Relaxed structures: Zn2PI

Superlattices of Zn2PI and Mg2PI were built with (11-20) interfaces. Each has n planes of Zn and then n of Mg, and n was varied. Indices refer to the conventional cell of the ordered crystal (R3m). Each stands free: its atoms and lattice relaxed, so the two kinds of layer share one in-plane lattice. The two pure crystals are given unstrained, in the same structure.

MgZnPI (Pm), 3 + 3 superlattice, relaxed in PBEsol (VASP):
{"group": "Pm", "cell": {"a": 7.173, "b": 12.56, "c": 7.66, "beta": 107.7}, "sites": [["I", "1a", 0.1129, 0, 0.8692], ["I", "1b", 0.635, 0.5, 0.8747], ["I", "2c", 0.1345, 0.3416, 0.8703], ["I", "2c", 0.6159, 0.1752, 0.8692], ["Mg", "1a", 0.5226, 0, 0.0712], ["Mg", "1a", 0.9716, 0, 0.4276], ["Mg", "2c", 0.0235, 0.177, 0.0741], ["Mg", "2c", 0.4729, 0.1742, 0.4264], ["P", "1a", 0.6197, 0, 0.3979], ["P", "1b", 0.1369, 0.5, 0.3829], ["P", "2c", 0.1209, 0.1775, 0.4027], ["P", "2c", 0.6395, 0.3434, 0.3852], ["Zn", "1b", 0.028, 0.5, 0.0751], ["Zn", "1b", 0.4684, 0.5, 0.3939], ["Zn", "2c", 0.5251, 0.3431, 0.0792], ["Zn", "2c", 0.97, 0.3411, 0.3968]]}

Mg2PI (R3m), relaxed in PBEsol (VASP):
{"group": "R3m", "cell": {"a": 4.304, "c": 22.193}, "sites": [["I", "3a", 0, 0, 0.6219], ["Mg", "3a", 0, 0, 0.0239], ["Mg", "3a", 0, 0, 0.4729], ["P", "3a", 0, 0, 0.1313]]}
